Relaxed structures: Zr2CrIr2CuAl2

In Zr2CrIr2CuAl2, one Ir atom in 8 (site 2 of 2) was replaced by Mn, In or Pt. All runs used one cell of 32 atoms, in which the atoms and the lattice relaxed.

Mn substituting for Ir (site 2 of 2) in Zr2CrIr2CuAl2 (P-4m2), 1 in 8, spin-polarized, relaxed in r2SCAN (doubtful):
{"group": "I-4m2", "cell": {"a": 8.794, "c": 12.899}, "sites": [["Al", "8i", 0, 0.246, 0.1192], ["Al", "8i", 0, 0.2513, 0.6215], ["Cr", "2c", 0, 0.5, 0.25], ["Cr", "2d", 0, 0.5, 0.75], ["Cr", "4e", 0, 0, 0.2518], ["Cu", "8g", 0.2467, 0.2467, 0], ["Ir", "2b", 0, 0, 0.5], ["Ir", "4f", 0, 0.5, 0.501], ["Ir", "8h", 0.2494, 0.2506, 0.25], ["Mn", "2a", 0, 0, 0], ["Zr", "8i", 0, 0.2459, 0.8787], ["Zr", "8i", 0, 0.2511, 0.3778]]}

Mn substituting for Ir (site 2 of 2) in Zr2CrIr2CuAl2 (P-4m2), 1 in 8, spin-polarized, relaxed in PBEsol:
{"group": "I-4m2", "cell": {"a": 8.793, "c": 12.497}, "sites": [["Al", "8i", 0, 0.2465, 0.1232], ["Al", "8i", 0, 0.2509, 0.6254], ["Cr", "2c", 0, 0.5, 0.25], ["Cr", "2d", 0, 0.5, 0.75], ["Cr", "4e", 0, 0, 0.2493], ["Cu", "8g", 0.2474, 0.2474, 0], ["Ir", "2b", 0, 0, 0.5], ["Ir", "4f", 0, 0.5, 0.0001], ["Ir", "8h", 0.2494, 0.2506, 0.25], ["Mn", "2a", 0, 0, 0], ["Zr", "8i", 0, 0.2468, 0.8767], ["Zr", "8i", 0, 0.2499, 0.3755]]}

In substituting for Ir (site 2 of 2) in Zr2CrIr2CuAl2 (P-4m2), 1 in 8, spin-polarized, relaxed in r2SCAN:
{"group": "I-4m2", "cell": {"a": 8.969, "c": 12.711}, "sites": [["Al", "8i", 0, 0.2538, 0.6234], ["Al", "8i", 0, 0.2586, 0.1267], ["Cr", "2c", 0, 0.5, 0.25], ["Cr", "2d", 0, 0.5, 0.75], ["Cr", "4e", 0, 0, 0.2536], ["Cu", "8g", 0.2459, 0.2459, 0], ["In", "2a", 0, 0, 0], ["Ir", "2b", 0, 0, 0.5], ["Ir", "4f", 0, 0.5, 0.0013], ["Ir", "8h", 0.247, 0.253, 0.25], ["Zr", "8i", 0, 0.248, 0.3799], ["Zr", "8i", 0, 0.2611, 0.8705]]}

In substituting for Ir (site 2 of 2) in Zr2CrIr2CuAl2 (P-4m2), 1 in 8, spin-polarized, relaxed in PBEsol:
{"group": "I-4m2", "cell": {"a": 8.842, "c": 12.675}, "sites": [["Al", "8i", 0, 0.2504, 0.6251], ["Al", "8i", 0, 0.2591, 0.1306], ["Cr", "2c", 0, 0.5, 0.25], ["Cr", "2d", 0, 0.5, 0.75], ["Cr", "4e", 0, 0, 0.2523], ["Cu", "8g", 0.248, 0.248, 0], ["In", "2a", 0, 0, 0], ["Ir", "2b", 0, 0, 0.5], ["Ir", "4f", 0, 0.5, 0.0005], ["Ir", "8h", 0.2487, 0.2513, 0.25], ["Zr", "8i", 0, 0.2495, 0.3771], ["Zr", "8i", 0, 0.2593, 0.8706]]}

Pt substituting for Ir (site 2 of 2) in Zr2CrIr2CuAl2 (P-4m2), 1 in 8, spin-polarized, relaxed in PBEsol:
{"group": "I-4m2", "cell": {"a": 8.841, "c": 12.478}, "sites": [["Al", "8i", 0, 0.2502, 0.8749], ["Al", "8i", 0, 0.2524, 0.3735], ["Cr", "2c", 0, 0.5, 0.25], ["Cr", "2d", 0, 0.5, 0.75], ["Cr", "4e", 0, 0, 0.2501], ["Cu", "8g", 0.2484, 0.2484, 0.5], ["Ir", "2b", 0, 0, 0.5], ["Ir", "4f", 0, 0.5, 0.5025], ["Ir", "8h", 0.2492, 0.2508, 0.75], ["Pt", "2a", 0, 0, 0], ["Zr", "8i", 0, 0.2484, 0.6243], ["Zr", "8i", 0, 0.2539, 0.126]]}
